Computed properties of VCr2C2 (Cmc21)

This crystal was built from Cr3C2 (Cmcm) by replacing 33.3% of the Cr by V in an ordered pattern.

r2SCAN: meta-GGA DFT (VASP), gave the structure
PBEsol: plane-wave DFT (GPAW), relaxed for itself
PET-OMat-S: machine-learned potential, relaxed for itself

Computing times, on virtual CPUs of a shared Intel Xeon server
Method | k-points | One run
r2SCAN (VASP) | 12×12×5 | not given
PBEsol (GPAW) | 12×12×5 | 2.2 min on 8 CPUs
PET-OMat-S | n/a | under 1 s on 1 CPU
One run is the wall time to compute the 10-atom cell from scratch, at fixed geometry with those k-points, plus any analysis of its bands, orbitals and charges, which differs between methods.

The properties listed below are for a state with no moment on Cr. The formation energy's elemental references include diamond-cubic C. The density of states is a broadened average over interpolated bands, and can be 20% or more from the value at the Fermi level itself.

The crystal is orthorhombic, Cmc21 (No. 36), with a = 2.862 Å, b = 9.317 Å, c = 6.864 Å. Its sites are C 4a (0, 0.003, 0.003), 4a (0, 0.260, 0.248); Cr 4a (0, 0.098, 0.751), 4a (0, 0.642, 0.068); V 4a (0, 0.641, 0.430).

Property | r2SCAN | PBEsol | PET-OMat-S
Formation energy (eV/atom) | −0.188 | −0.315 | −0.280
Volume per atom (Å³) | 9.15 | 8.99 | 9.23
Bulk modulus (GPa) | n/a | n/a | 280
Density of states within 0.4 eV of E_F (states/eV per atom) | 0.71 | 0.72 | n/a

It has no band gap in r2SCAN, and the states at the Fermi level are mainly Cr d and V d.

A sample of this composition has been made, with a cell that fits Cmcm (Telegus et al., 1967).

At 0 K, PET-OMat-S finds no imaginary vibration in a supercell of 80 atoms. Its r2SCAN energy of mixing from Cr3C2 and V3C2 in the Cmcm structure is −12 meV/atom.